Relaxed structures: MnFeS3

Films of MnFeS3 with (010) faces were cut to different thicknesses. Each has the bulk's composition, and bare surfaces. Indices refer to the conventional cell of the ordered crystal (P21/m). The in-plane lattice was held at the bulk's, and all atoms relaxed.

MnFeS3 (P21/m), spin-polarized, relaxed in r2SCAN (doubtful):
{"group": "P2_1/m", "cell": {"a": 6.113, "b": 3.443, "c": 8.396, "beta": 103.75}, "sites": [["Fe", "2e", 0.2891, 0.75, 0.5096], ["Mn", "2e", 0.1405, 0.75, 0.167], ["S", "2e", 0.0356, 0.25, 0.3425], ["S", "2e", 0.2228, 0.25, 0.0012], ["S", "2e", 0.4802, 0.25, 0.684]]}

The (010) surface of MnFeS3 (P21/m), 4.8 Å film, spin-polarized, relaxed in PBEsol (doubtful):
15
Lattice="7.8599 0.0002 0 -1.1463 5.5666 0 0 0 16.233" pbc="T T F"
S 2.073 2.589 6.133
S -0.938 4.587 6.357
S 3.936 5.339 6.558
Mn 1.117 0.809 6.912
Fe 3.654 1.378 6.898
S 7.491 1.771 8.117
S 4.893 2.596 8.117
Fe 3.142 3.768 8.117
Mn 5.666 5.261 8.117
S 1.511 5.479 8.117
Mn 1.117 0.809 9.321
Fe 3.654 1.378 9.335
S 3.936 5.339 9.675
S -0.938 4.587 9.876
S 2.073 2.589 10.1

The (010) surface of MnFeS3 (P21/m), 4.8 Å film, spin-polarized, relaxed in r2SCAN (doubtful):
15
Lattice="8.417 -0.0127 0 -1.2367 5.6455 0 0 0 16.233" pbc="T T F"
S 2.428 2.748 6.208
S 7.227 4.62 6.247
S 4.219 5.308 6.451
Mn 1.113 0.87 6.6
Fe 4.1 1.411 6.878
S 7.94 1.655 8.117
S 5.38 2.782 8.117
Fe 3.249 3.88 8.117
Mn 5.929 5.114 8.117
S 1.474 5.507 8.117
Fe 4.1 1.411 9.355
Mn 1.113 0.87 9.633
S 4.219 5.308 9.782
S 2.428 2.748 10.025
S 7.227 4.62 9.986

The (010) surface of MnFeS3 (P21/m), 6.5 Å film, spin-polarized, relaxed in PBEsol (doubtful):
20
Lattice="7.8599 0.0002 0 -1.1463 5.5666 0 0 0 17.8496" pbc="T T F"
S 6.764 4.706 6.153
S 1.91 2.601 6.329
S 3.753 5.377 6.622
Mn 1.024 0.757 7.045
Fe 3.517 1.44 7.148
Fe 2.883 3.756 8.045
Mn 5.567 5.01 8.037
S 4.842 2.786 8.081
S 1.437 5.432 8.152
S 7.445 1.498 8.391
S -0.731 4.069 9.459
S 5.277 0.135 9.698
Mn 1.147 0.557 9.813
Fe 3.831 1.811 9.805
S 1.872 2.781 9.768
Fe 3.196 4.127 10.702
Mn 5.69 4.81 10.805
S 2.96 0.19 11.228
S 4.804 2.966 11.521
S -0.05 0.861 11.696

The (010) surface of MnFeS3 (P21/m), 8.1 Å film, spin-polarized, relaxed in PBEsol (doubtful):
25
Lattice="7.8599 0.0002 0 -1.1463 5.5666 0 0 0 19.4661" pbc="T T F"
S -0.887 4.553 6.271
S 2.028 2.661 6.368
S 3.827 5.394 6.529
Mn 1.103 0.766 7.04
Fe 3.653 1.466 7.076
Mn 5.606 4.994 7.942
S 4.949 2.72 8.097
Fe 3.058 3.818 8.052
S 1.552 5.524 8.172
S 7.442 1.511 8.297
Mn 1.196 0.706 9.733
Fe 3.831 1.7 9.733
S 1.994 2.865 9.733
S 6.959 4.268 9.733
S 4.025 5.323 9.733
S 7.442 1.511 11.169
S 1.552 5.524 11.295
S 4.949 2.72 11.369
Fe 3.058 3.818 11.414
Mn 5.606 4.994 11.524
Mn 1.103 0.766 12.426
Fe 3.653 1.466 12.39
S 3.827 5.394 12.937
S 2.028 2.661 13.098
S -0.887 4.553 13.195

The (010) surface of MnFeS3 (P21/m), 8.1 Å film, spin-polarized, relaxed in r2SCAN (doubtful):
25
Lattice="8.417 -0.0127 0 -1.2367 5.6455 0 0 0 19.4661" pbc="T T F"
S 2.364 2.639 6.003
S 7.263 4.513 6.161
S 4.24 5.469 6.36
Mn 1.158 0.754 6.507
Fe 4.024 1.441 6.903
Fe 3.241 3.852 7.834
Mn 5.907 5.053 7.942
S 8.041 1.543 7.997
S 1.489 5.594 8.011
S 5.313 2.772 8.059
Mn 1.12 0.83 9.733
Fe 4.197 1.773 9.733
S 2.218 2.911 9.733
S 7.331 4.42 9.733
S 4.28 5.454 9.733
S 5.313 2.772 11.407
S 8.041 1.543 11.469
Mn 5.907 5.053 11.525
S 1.489 5.594 11.455
Fe 3.241 3.852 11.632
Fe 4.024 1.441 12.563
Mn 1.158 0.754 12.959
S 4.24 5.469 13.106
S 7.263 4.513 13.305
S 2.364 2.639 13.463

The (010) surface of MnFeS3 (P21/m), 9.7 Å film, spin-polarized, relaxed in PBEsol (doubtful):
30
Lattice="7.8599 0.0002 0 -1.1463 5.5666 0 0 0 21.0826" pbc="T T F"
S -0.808 4.701 6.234
S 2.008 2.74 6.354
S 3.898 5.401 6.443
Fe 3.68 1.499 6.914
Mn 1.143 0.869 7.103
Mn 5.657 5.105 7.909
S 4.985 2.732 7.991
Fe 3.172 3.877 8.027
S 2.775 0.05 8.204
S 7.485 1.578 8.4
Fe 3.843 1.619 9.453
S 4.061 5.392 9.587
S 6.972 4.306 9.656
Mn 1.246 0.792 9.762
S 2.108 2.928 9.795
S 4.605 2.639 11.288
Mn 5.467 4.774 11.321
S -0.258 1.261 11.427
S 2.653 0.175 11.495
Fe 2.87 3.947 11.63
S -0.771 3.989 12.682
S 3.938 5.517 12.879
Fe 3.542 1.69 13.055
S 1.728 2.835 13.092
Mn 1.056 0.462 13.174
Mn 5.571 4.697 13.98
Fe 3.033 4.067 14.168
S 2.815 0.166 14.64
S 4.705 2.827 14.728
S 7.522 0.866 14.848
